Relaxed structures: InGaAl2N4

The amount of Zn in InGaAl2N4 was varied, by putting it in place of one Al atom in cells of 64, 32 and 16 atoms. In each cell the atoms and the lattice relaxed.

Zn substituting for Al in InGaAl2N4 (P-42m), 6.25% Zn, spin-polarized, relaxed in PBE (VASP):
{"group": "I222", "cell": {"a": 9.19, "b": 9.247, "c": 18.38}, "sites": [["Al", "2a", 0, 0, 0], ["Al", "2b", 0, 0.5, 0.5], ["Al", "2c", 0, 0, 0.5], ["Al", "4i", 0, 0, 0.251], ["Al", "4j", 0, 0.5, 0.2496], ["Al", "8k", 0.2484, 0.2528, 0.4999], ["Al", "8k", 0.2499, 0.2499, 0.2501], ["Ga", "8k", 0.0001, 0.2502, 0.3749], ["Ga", "8k", 0.0003, 0.2474, 0.1256], ["In", "8k", 0.2487, 0.4999, 0.8757], ["In", "8k", 0.2495, 0.4992, 0.6255], ["N", "8k", 0.1164, 0.3696, 0.5563], ["N", "8k", 0.118, 0.3683, 0.3056], ["N", "8k", 0.1181, 0.3679, 0.8062], ["N", "8k", 0.1183, 0.132, 0.4441], ["N", "8k", 0.1184, 0.1302, 0.1954], ["N", "8k", 0.1184, 0.1323, 0.6938], ["N", "8k", 0.1189, 0.1304, 0.9436], ["N", "8k", 0.1248, 0.3569, 0.0593], ["Zn", "2d", 0, 0.5, 0]]}

Zn substituting for Al in InGaAl2N4 (P-42m), 12.5% Zn, relaxed in PBE (VASP):
{"group": "I222", "cell": {"a": 9.192, "b": 9.194, "c": 9.286}, "sites": [["Al", "2a", 0, 0, 0], ["Al", "2c", 0, 0, 0.5], ["Al", "2d", 0, 0.5, 0], ["Al", "8k", 0.2485, 0.0002, 0.7473], ["Ga", "8k", 0.0003, 0.2492, 0.2476], ["In", "8k", 0.2481, 0.252, 0.5006], ["N", "8k", 0.1165, 0.1127, 0.6306], ["N", "8k", 0.1187, 0.3876, 0.8695], ["N", "8k", 0.1189, 0.1102, 0.1307], ["N", "8k", 0.1244, 0.3815, 0.3572], ["Zn", "2b", 0, 0.5, 0.5]]}

Zn substituting for Al in InGaAl2N4 (P-42m), 25% Zn, spin-polarized, relaxed in PBE (VASP):
{"group": "F222", "cell": {"a": 9.169, "b": 9.181, "c": 9.409}, "sites": [["Al", "4a", 0, 0, 0], ["Al", "8j", 0.0017, 0.25, 0.75], ["Ga", "8i", 0.25, 0.0004, 0.75], ["In", "8h", 0.25, 0.25, 0.0014], ["N", "16k", 0.1127, 0.1187, 0.8694], ["N", "16k", 0.1164, 0.1229, 0.3599], ["Zn", "4b", 0, 0, 0.5]]}
